Relaxed structures: Co2AgCu

In Co2AgCu, one Cu atom in 9 was replaced by Ni, Pd or Au. All runs used one cell of 36 atoms, in which the atoms and the lattice relaxed.

Co2AgCu (I4/mmm), spin-polarized, relaxed in PBEsol:
{"group": "I4/mmm", "cell": {"a": 3.557, "c": 7.778}, "sites": [["Ag", "2b", 0, 0, 0.5], ["Co", "4d", 0, 0.5, 0.25], ["Cu", "2a", 0, 0, 0]]}

Ni substituting for Cu in Co2AgCu (I4/mmm), 1 in 9, spin-polarized, relaxed in PBEsol:
{"group": "I4/mmm", "cell": {"a": 10.676, "c": 7.748}, "sites": [["Ag", "2b", 0, 0, 0.5], ["Ag", "8h", 0.1669, 0.1669, 0], ["Ag", "8j", 0, 0.3329, 0.5], ["Co", "4d", 0, 0.5, 0.25], ["Co", "16k", "1/6", "1/3", 0.25], ["Co", "16n", 0, 0.1653, 0.2476], ["Cu", "8h", 0.1664, 0.1664, 0.5], ["Cu", "8i", 0, 0.3336, 0], ["Ni", "2a", 0, 0, 0]]}

Pd substituting for Cu in Co2AgCu (I4/mmm), 1 in 9, spin-polarized, relaxed in PBEsol:
{"group": "I4/mmm", "cell": {"a": 10.723, "c": 7.771}, "sites": [["Ag", "2b", 0, 0, 0.5], ["Ag", "8h", 0.171, 0.171, 0], ["Ag", "8j", 0, 0.334, 0.5], ["Co", "4d", 0, 0.5, 0.25], ["Co", "16k", 0.1656, 0.3344, 0.25], ["Co", "16n", 0, 0.1692, 0.2496], ["Cu", "8h", 0.1649, 0.1649, 0.5], ["Cu", "8i", 0, 0.3331, 0], ["Pd", "2a", 0, 0, 0]]}

Au substituting for Cu in Co2AgCu (I4/mmm), 1 in 9, spin-polarized, relaxed in PBEsol:
{"group": "I4/mmm", "cell": {"a": 10.751, "c": 7.774}, "sites": [["Ag", "2b", 0, 0, 0.5], ["Ag", "8h", 0.1726, 0.1726, 0], ["Ag", "8j", 0, 0.3343, 0.5], ["Au", "2a", 0, 0, 0], ["Co", "4d", 0, 0.5, 0.25], ["Co", "16k", 0.1651, 0.3349, 0.25], ["Co", "16n", 0, 0.1713, 0.2508], ["Cu", "8h", 0.1644, 0.1644, 0.5], ["Cu", "8i", 0, 0.3334, 0]]}
